Relaxed structures: CaMg3La2Pt4

In CaMg3La2Pt4, every Pt atom was replaced by Ni or Ir. Each began in the structure of CaMg3La2Pt4, and the atoms and the lattice relaxed within its symmetry.

CaMg3La2Pt4 (C222), relaxed in N12 (VASP):
{"group": "C222", "cell": {"a": 5.858, "b": 12.716, "c": 5.855}, "sites": [["Ca", "2d", 0, 0, 0.5], ["La", "4k", 0.25, 0.25, 0.7511], ["Mg", "2a", 0, 0, 0], ["Mg", "2b", 0, 0.5, 0], ["Mg", "2c", 0, 0.5, 0.5], ["Pt", "8l", 0.2385, 0.356, 0.2405]]}

CaMg3La2Pt4 (C222), relaxed in LDA (our DFT code):
{"group": "C222", "cell": {"a": 5.793, "b": 12.511, "c": 5.789}, "sites": [["Ca", "2d", 0, 0, 0.5], ["La", "4k", 0.25, 0.25, 0.7521], ["Mg", "2a", 0, 0, 0], ["Mg", "2b", 0, 0.5, 0], ["Mg", "2c", 0, 0.5, 0.5], ["Pt", "8l", 0.2391, 0.3566, 0.2411]]}

CaMg3La2Ni4 (C222), relaxed in PBEsol (VASP):
{"group": "C222", "cell": {"a": 5.803, "b": 11.879, "c": 5.807}, "sites": [["Ca", "2d", 0, 0, 0.5], ["La", "4k", 0.25, 0.25, 0.759], ["Mg", "2a", 0, 0, 0], ["Mg", "2b", 0, 0.5, 0], ["Mg", "2c", 0, 0.5, 0.5], ["Ni", "8l", 0.2374, 0.3471, 0.2415]]}

CaMg3La2Ni4 (C222), relaxed in N12 (VASP):
{"group": "C222", "cell": {"a": 5.826, "b": 11.926, "c": 5.825}, "sites": [["Ca", "2d", 0, 0, 0.5], ["La", "4k", 0.25, 0.25, 0.7575], ["Mg", "2a", 0, 0, 0], ["Mg", "2b", 0, 0.5, 0], ["Mg", "2c", 0, 0.5, 0.5], ["Ni", "8l", 0.2373, 0.3488, 0.2407]]}

CaMg3La2Ni4 (C222), relaxed in LDA (our DFT code):
{"group": "C222", "cell": {"a": 5.721, "b": 11.708, "c": 5.724}, "sites": [["Ca", "2b", 0, 0.5, 0], ["La", "4k", 0.25, 0.25, 0.7411], ["Mg", "2a", 0, 0, 0], ["Mg", "2c", 0, 0.5, 0.5], ["Mg", "2d", 0, 0, 0.5], ["Ni", "8l", 0.2378, 0.1524, 0.2579]]}

CaMg3La2Ir4 (C222), relaxed in PBEsol (VASP):
{"group": "C222", "cell": {"a": 5.892, "b": 12.117, "c": 5.906}, "sites": [["Ca", "2d", 0, 0, 0.5], ["Ir", "8l", 0.2359, 0.3527, 0.241], ["La", "4k", 0.25, 0.25, 0.7546], ["Mg", "2a", 0, 0, 0], ["Mg", "2b", 0, 0.5, 0], ["Mg", "2c", 0, 0.5, 0.5]]}

CaMg3La2Ir4 (C222), relaxed in N12 (VASP):
{"group": "C222", "cell": {"a": 5.892, "b": 12.133, "c": 5.901}, "sites": [["Ca", "2d", 0, 0, 0.5], ["Ir", "8l", 0.2352, 0.3528, 0.2406], ["La", "4k", 0.25, 0.25, 0.7529], ["Mg", "2a", 0, 0, 0], ["Mg", "2b", 0, 0.5, 0], ["Mg", "2c", 0, 0.5, 0.5]]}

CaMg3La2Ir4 (C222), relaxed in LDA (our DFT code):
{"group": "C222", "cell": {"a": 5.822, "b": 12.021, "c": 5.833}, "sites": [["Ca", "2b", 0, 0.5, 0], ["Ir", "8l", 0.2363, 0.1466, 0.2588], ["La", "4k", 0.25, 0.25, 0.7457], ["Mg", "2a", 0, 0, 0], ["Mg", "2c", 0, 0.5, 0.5], ["Mg", "2d", 0, 0, 0.5]]}

CaMg3La2Ni4 (C222), held on the lattice of CaMg3La2Pt4, relaxed in r2SCAN (our DFT code):
{"group": "C222", "cell": {"a": 5.925, "b": 12.657, "c": 5.921}, "sites": [["Ca", "2d", 0, 0, 0.5], ["La", "4k", 0.25, 0.25, 0.7592], ["Mg", "2a", 0, 0, 0], ["Mg", "2b", 0, 0.5, 0], ["Mg", "2c", 0, 0.5, 0.5], ["Ni", "8l", 0.2382, 0.3432, 0.2397]]}

CaMg3La2Ni4 (C222), held on the lattice of CaMg3La2Pt4, relaxed in PBEsol (VASP):
{"group": "C222", "cell": {"a": 5.855, "b": 12.636, "c": 5.851}, "sites": [["Ca", "2d", 0, 0, 0.5], ["La", "4k", 0.25, 0.25, 0.759], ["Mg", "2a", 0, 0, 0], ["Mg", "2b", 0, 0.5, 0], ["Mg", "2c", 0, 0.5, 0.5], ["Ni", "8l", 0.2382, 0.3437, 0.24]]}

CaMg3La2Ni4 (C222), held on the lattice of CaMg3La2Pt4, relaxed in N12 (VASP):
{"group": "C222", "cell": {"a": 5.857, "b": 12.716, "c": 5.854}, "sites": [["Ca", "2d", 0, 0, 0.5], ["La", "4k", 0.25, 0.25, 0.7565], ["Mg", "2a", 0, 0, 0], ["Mg", "2b", 0, 0.5, 0], ["Mg", "2c", 0, 0.5, 0.5], ["Ni", "8l", 0.238, 0.3462, 0.24]]}

CaMg3La2Ni4 (C222), held on the lattice of CaMg3La2Pt4, relaxed in LDA (our DFT code):
{"group": "C222", "cell": {"a": 5.793, "b": 12.511, "c": 5.789}, "sites": [["Ca", "2d", 0, 0, 0.5], ["La", "4k", 0.25, 0.25, 0.7596], ["Mg", "2a", 0, 0, 0], ["Mg", "2b", 0, 0.5, 0], ["Mg", "2c", 0, 0.5, 0.5], ["Ni", "8l", 0.2385, 0.3439, 0.2401]]}
